Crystal record: Cs3BiAs2F18 (P-3)

This crystal was derived from CsSbF6 (R-3) by replacing Sb by As, then replacing 33.3% of the As by Bi in an ordered pattern.

How was it computed?
Structure relaxed by r2SCAN in the program VASP. Also run on that structure: the hybrid HSE06@PBE (GPAW). Relaxed separately: LDA (GPAW) and the machine-learned potential PET-MAD-S 1.6.

Computing times, on virtual CPUs of a shared server
Method | k-points | One run
r2SCAN (VASP) | 4×4×3 | not given
r2SCAN (GPAW) | 4×4×3 | 35 min on 8 CPUs
LDA (GPAW) | 4×4×3 | 6.2 min on 4 CPUs
SCAN (GPAW) | 4×4×3 | 33 min on 8 CPUs
HSE06@PBE (GPAW) | 2×2×2 | 2.8 min on 6 CPUs
PET-MAD-S 1.6 | n/a | under 1 s on 1 CPU
One run is the wall time to compute the 24-atom cell from scratch, at fixed geometry with those k-points, plus any analysis of its bands, orbitals and charges, which differs between methods.

Spin-orbit coupling is left out of the properties listed below, though the crystal holds Bi.

Where are the atoms?
The crystal is trigonal, P-3 (No. 147), with a = 7.775 Å, c = 7.978 Å. Its sites are F 6g (0.4653, 0.2880, 0.442), 6g (0.5100, 0.1322, 0.187), 6g (0.1710, 0.2308, 0.151); Bi 1a (0, 0, 0); As 2d (2/3, 1/3, 0.314); Cs 1b (0, 0, 1/2), 2d (1/3, 2/3, 0.190). Bi has 6 F at 2.01 Å; As has 6 F at 1.75 Å.

What does the calculation predict?
Band gap (eV): r2SCAN gives 3.83, HSE06@PBE gives 5.46, LDA gives 3.58
Formation energy (eV/atom): r2SCAN gives −2.577, LDA gives −2.559, PET-MAD-S 1.6 gives −2.597
Volume per atom (Å³): r2SCAN gives 17.40, LDA gives 15.68, PET-MAD-S 1.6 gives 17.75
Bulk modulus (GPa): PET-MAD-S 1.6 gives 16
Harmonic-mean electron mass (m_e): LDA gives 2.168

In r2SCAN the gap is nearly direct in this ordered cell; the valence edge is mainly F p; the conduction edge is mainly F p and Bi s.

What is known of its stability?
At 0 K, PET-MAD-S 1.6 finds no imaginary vibration at the zone centre.